Crystal record: Ti3NbN4 (Pmm2)

This crystal was derived from Ta3NbN4 (Pmm2; itself made from TaN by substitution) by replacing Ta by Ti.

How was it computed?
We optimised the atoms and lattice with plane-wave PBEsol, keeping the symmetry. We then ran the hybrid HSE06 on the result. For comparison we relaxed it with the machine-learned potential SevenNet-0 and r2SCAN.

Computing times, on virtual CPUs of a shared Intel Xeon server
Method | k-points | One run
PBEsol | 12×6×7 | 3.9 min on 1 CPU
r2SCAN | 12×6×7 | 82 s on 4 CPUs
HSE06 | 10×5×6 | 4.5 min on 4 CPUs
SevenNet-0 | n/a | under 1 s on 1 CPU
PBEsol+DMFT (w2dynamics) | 12×8×6 | not given
One run is the wall time to compute the 8-atom cell from scratch, at fixed geometry with those k-points, plus any analysis of its bands, orbitals and charges, which differs between methods. DMFT's k-points and times are for primitive cells, which can have fewer atoms, and one run covers its bands and all the iterations of its loop.

HSE06 tends to make a metal's bands too wide and its moments too large, so a GGA is often nearer to measurement. The density of states is a broadened average over interpolated bands, and can be 20% or more from the value at the Fermi level itself. The spins were started parallel, and another order may lie lower.

What does the calculation predict?
Property | Method and value
Formation energy (eV/atom) | PBEsol gives −1.509, SevenNet-0 gives −1.422
Spin moment per atom (μB) | PBEsol gives 0.14, HSE06 gives 0.33, r2SCAN gives 0.32
Volume per atom (Å³) | PBEsol gives 9.82, SevenNet-0 gives 10.20
Bulk modulus (GPa) | PBEsol gives 285, SevenNet-0 gives 312
Density of states at E_F (states/eV per atom) | PBEsol gives 0.67, HSE06 gives 0.16, r2SCAN gives 0.31
Shear modulus (GPa) | PBEsol gives 178, SevenNet-0 gives 147
Debye temperature from elasticity (K) | PBEsol gives 828, SevenNet-0 gives 763

It has no band gap in PBEsol, and the states at the Fermi level are mainly Ti d. It has none in HSE06 either. Dynamical mean-field theory (PBEsol+DMFT in w2dynamics; U = 3.1 eV and J = 0.48 eV on Nb d; U = 4.6 eV and J = 0.57 eV on Ti d; a static U of 6 eV on N p) describes the paramagnet at 600 K. Such results depend on U and J, and some true Mott insulators stay metals. The paramagnet is a Fermi liquid. It has a mass enhancement of 1.2 and no large unscreened d moment.

What is known of its stability?
At 0 K, PBEsol finds no imaginary vibration at the zone centre.

Where are the atoms?
data_Ti3NbN4
_symmetry_space_group_name_H-M 'Pmm2'
_symmetry_Int_Tables_number 25
_cell_length_a 2.89
_cell_length_b 5.439
_cell_length_c 5
_cell_angle_alpha 90
_cell_angle_beta 90
_cell_angle_gamma 90
loop_
_atom_site_label
_atom_site_fract_x
_atom_site_fract_y
_atom_site_fract_z
N1 0.5 0.2465 0.8361
N2 0 0.2472 0.3305
Nb1 0.5 0.5 0.5023
Ti1 0 0 0.9995
Ti2 0 0.5 0.9968
Ti3 0.5 0 0.5016